Relaxed structures: Mg6La2Si3

One point defect at a time was put into Mg6La2Si3: Si-on-Mg antisite (7-fold site); Si vacancy. The perfect cell has 66 atoms. Its lattice was held, and the atoms relaxed.

A neutral Si-on-Mg antisite (7-fold site) in Mg6La2Si3 (P31m), 66-atom cell, relaxed in r2SCAN:
66
Lattice="4.1063 -7.1123 8.7088 8.2126 0 -8.7088 4.1063 7.1123 8.7088" pbc="T T T"
Mg 7.386 -1.469 -4.373
Mg 9.941 0 -4.395
Mg 7.386 1.469 -4.373
Si 10.741 -4.355 -2.166
Mg 9.406 -2.063 -2.163
Si 3.19 0 -2.159
Mg 5.832 0 -2.248
Mg 9.406 2.063 -2.163
Si 10.741 4.355 -2.166
Mg 11.487 -5.653 0.016
La 8.201 -4.723 0.017
La 4.125 -2.384 0.01
Mg 1.73 0 0.039
Mg 9.889 0 0.012
La 4.125 2.384 0.01
La 8.201 4.723 0.017
Mg 11.487 5.653 0.016
Mg 7.324 -1.425 0.081
Mg 7.324 1.425 0.081
Si 10.718 -4.348 2.176
Si 6.586 -2.821 2.173
Mg 9.425 -2.07 2.18
Si 3.365 0 2.175
Si 5.793 0 2.173
Si 11.394 0 2.181
Mg 9.425 2.07 2.18
Si 6.586 2.821 2.173
Si 10.718 4.348 2.176
La 8.202 -4.721 4.338
La 4.112 -2.391 4.33
Mg 7.318 -1.42 4.264
Mg 9.88 0 4.344
Mg 7.318 1.42 4.264
La 4.112 2.391 4.33
La 8.202 4.721 4.338
La 12.332 -2.363 4.366
La 12.332 2.363 4.366
Mg 5.32 -5.022 6.541
Si 6.615 -2.715 6.497
Mg 9.4 -2.081 6.506
Si 3.159 0 6.533
Si 11.379 0 6.515
Mg 14.024 0 6.55
Mg 9.4 2.081 6.506
Si 6.615 2.715 6.497
Mg 5.32 5.022 6.541
Si 10.732 -4.388 6.552
Mg 5.805 0 6.584
Si 10.732 4.388 6.552
La 4.107 -2.371 8.711
Mg 7.37 -1.46 8.702
Mg 9.901 0 8.691
Mg 7.37 1.46 8.702
La 4.107 2.371 8.711
Mg 5.3 -5.007 10.883
Si 6.632 -2.74 10.889
Mg 9.387 -2.018 10.889
Mg 5.819 0 10.883
Si 11.382 0 10.885
Mg 14.019 0 10.893
Mg 9.387 2.018 10.889
Si 6.632 2.74 10.889
Mg 5.3 5.007 10.883
Mg 7.371 -1.454 13.08
Mg 9.91 0 13.086
Mg 7.371 1.454 13.08

A neutral Si-on-Mg antisite (7-fold site) in Mg6La2Si3 (P31m), 66-atom cell, relaxed in PBEsol:
66
Lattice="4.0742 -7.0568 8.614 8.1485 0 -8.614 4.0742 7.0568 8.614" pbc="T T T"
Mg 7.324 -1.461 -4.325
Mg 9.864 0 -4.349
Mg 7.324 1.461 -4.325
Mg 5.802 0 -2.22
Si 10.644 -4.299 -2.142
Mg 9.323 -2.031 -2.142
Si 3.187 0 -2.136
Mg 9.323 2.031 -2.142
Si 10.644 4.299 -2.142
Mg 11.393 -5.604 0.015
La 8.138 -4.684 0.014
La 4.093 -2.359 0.008
Mg 1.718 0 0.04
Mg 9.819 0 0.008
La 4.093 2.359 0.008
La 8.138 4.684 0.014
Mg 11.393 5.604 0.015
Mg 7.268 -1.416 0.067
Mg 7.268 1.416 0.067
Si 6.514 -2.791 2.149
Si 5.773 0 2.148
Si 6.514 2.791 2.149
Si 10.62 -4.293 2.152
Mg 9.335 -2.036 2.155
Si 3.356 0 2.151
Si 11.327 0 2.156
Mg 9.335 2.036 2.155
Si 10.62 4.293 2.152
Mg 7.263 -1.412 4.23
Mg 7.263 1.412 4.23
La 8.139 -4.683 4.294
La 4.084 -2.362 4.284
La 12.234 -2.348 4.321
Mg 9.811 0 4.298
La 12.234 2.348 4.321
La 4.084 2.362 4.284
La 8.139 4.683 4.294
Si 6.552 -2.718 6.43
Mg 9.319 -2.049 6.436
Si 11.316 0 6.446
Mg 9.319 2.049 6.436
Si 6.552 2.718 6.43
Mg 5.269 -5 6.473
Si 10.636 -4.328 6.476
Si 3.161 0 6.459
Mg 5.777 0 6.509
Mg 13.932 0 6.478
Si 10.636 4.328 6.476
Mg 5.269 5 6.473
La 4.076 -2.353 8.617
Mg 7.312 -1.454 8.608
Mg 9.829 0 8.598
Mg 7.312 1.454 8.608
La 4.076 2.353 8.617
Mg 5.254 -4.985 10.764
Si 6.569 -2.739 10.771
Mg 9.31 -1.999 10.772
Mg 5.791 0 10.766
Si 11.315 0 10.767
Mg 13.924 0 10.775
Mg 9.31 1.999 10.772
Si 6.569 2.739 10.771
Mg 5.254 4.985 10.764
Mg 7.312 -1.45 12.938
Mg 9.837 0 12.943
Mg 7.312 1.45 12.938

A neutral Si vacancy in Mg6La2Si3 (P31m), 66-atom cell, relaxed in r2SCAN:
65
Lattice="4.1063 -7.1123 8.7088 8.2126 0 -8.7088 4.1063 7.1123 8.7088" pbc="T T T"
Mg 10.057 0 -4.678
Mg 7.406 -1.456 -4.387
Mg 7.406 1.456 -4.387
Mg 9.422 -2.055 -2.22
Mg 5.824 0 -2.188
Mg 9.422 2.055 -2.22
Si 10.759 -4.363 -2.147
Si 10.759 4.363 -2.147
Si 3.174 0 -2.048
Mg 11.514 -5.662 0.048
La 8.214 -4.727 0.009
La 12.292 -2.341 -0.018
Mg 7.348 -1.451 0.009
Mg 9.882 0 -0.041
Mg 7.348 1.451 0.009
La 12.292 2.341 -0.018
La 8.214 4.727 0.009
Mg 11.514 5.662 0.048
Mg 1.86 0 0.338
Si 10.698 -4.331 2.182
Si 6.576 -2.758 2.168
Mg 9.386 -2.054 2.161
Mg 5.563 0 2.168
Si 11.371 0 2.16
Mg 9.386 2.054 2.161
Si 6.576 2.758 2.168
Si 10.698 4.331 2.182
Mg 7.329 -1.448 4.322
Mg 9.877 0 4.345
Mg 7.329 1.448 4.322
La 8.209 -4.725 4.353
La 4.139 -2.516 4.433
La 12.312 -2.331 4.364
La 12.312 2.331 4.364
La 4.139 2.516 4.433
La 8.209 4.725 4.353
Si 3.131 0 6.413
Si 10.756 -4.357 6.515
Si 6.616 -2.765 6.519
Mg 9.418 -2.059 6.506
Mg 5.772 0 6.5
Si 11.401 0 6.521
Mg 9.418 2.059 6.506
Si 6.616 2.765 6.519
Si 10.756 4.357 6.515
Mg 5.327 -5.101 6.607
Mg 14.05 0 6.576
Mg 5.327 5.101 6.607
La 8.262 -4.611 8.626
La 8.262 4.611 8.626
Mg 7.354 -1.433 8.682
Mg 9.91 0 8.695
Mg 7.354 1.433 8.682
Mg 5.23 -4.855 10.889
Si 6.659 -2.688 10.89
Mg 9.413 -2.036 10.897
Mg 5.806 0 10.89
Si 11.387 0 10.897
Mg 14.017 0 10.89
Mg 9.413 2.036 10.897
Si 6.659 2.688 10.89
Mg 5.23 4.855 10.889
Mg 7.377 -1.43 13.098
Mg 9.931 0 13.118
Mg 7.377 1.43 13.098

A neutral Si vacancy in Mg6La2Si3 (P31m), 66-atom cell, relaxed in PBEsol:
65
Lattice="4.0742 -7.0568 8.614 8.1485 0 -8.614 4.0742 7.0568 8.614" pbc="T T T"
Mg 7.356 -1.448 -4.341
Mg 7.356 1.448 -4.341
Mg 9.342 -2.025 -2.205
Mg 5.796 0 -2.175
Mg 9.342 2.025 -2.205
Si 10.664 -4.311 -2.115
Si 10.664 4.311 -2.115
Si 3.176 0 -2.013
La 8.15 -4.688 0.01
La 12.198 -2.322 -0.019
Mg 7.278 -1.438 0.015
Mg 9.809 0 -0.045
Mg 7.278 1.438 0.015
La 12.198 2.322 -0.019
La 8.15 4.688 0.01
Mg 11.432 -5.616 0.054
Mg 11.432 5.616 0.054
Mg 1.896 0 0.38
Si 6.503 -2.761 2.141
Mg 9.303 -2.026 2.135
Mg 5.419 0 2.142
Si 11.304 0 2.134
Mg 9.303 2.026 2.135
Si 6.503 2.761 2.141
Si 10.605 -4.277 2.16
Si 10.605 4.277 2.16
Mg 1.871 0 3.949
La 8.147 -4.685 4.307
La 12.22 -2.311 4.316
Mg 7.256 -1.434 4.261
Mg 9.802 0 4.293
Mg 7.256 1.434 4.261
La 12.22 2.311 4.316
La 8.147 4.685 4.307
La 4.107 -2.507 4.389
La 4.107 2.507 4.389
Si 3.125 0 6.336
Si 10.665 -4.301 6.442
Si 6.553 -2.761 6.441
Mg 9.333 -2.029 6.427
Mg 5.738 0 6.426
Si 11.332 0 6.446
Mg 9.333 2.029 6.427
Si 6.553 2.761 6.441
Si 10.665 4.301 6.442
Mg 13.952 0 6.515
Mg 5.284 -5.076 6.553
Mg 5.284 5.076 6.553
La 8.202 -4.561 8.525
La 8.202 4.561 8.525
Mg 7.294 -1.422 8.581
Mg 9.84 0 8.596
Mg 7.294 1.422 8.581
Mg 5.19 -4.814 10.772
Si 6.606 -2.674 10.773
Mg 9.332 -1.995 10.78
Mg 5.777 0 10.775
Si 11.321 0 10.779
Mg 13.924 0 10.774
Mg 9.332 1.995 10.78
Si 6.606 2.674 10.773
Mg 5.19 4.814 10.772
Mg 7.321 -1.419 12.965
Mg 9.868 0 12.984
Mg 7.321 1.419 12.965
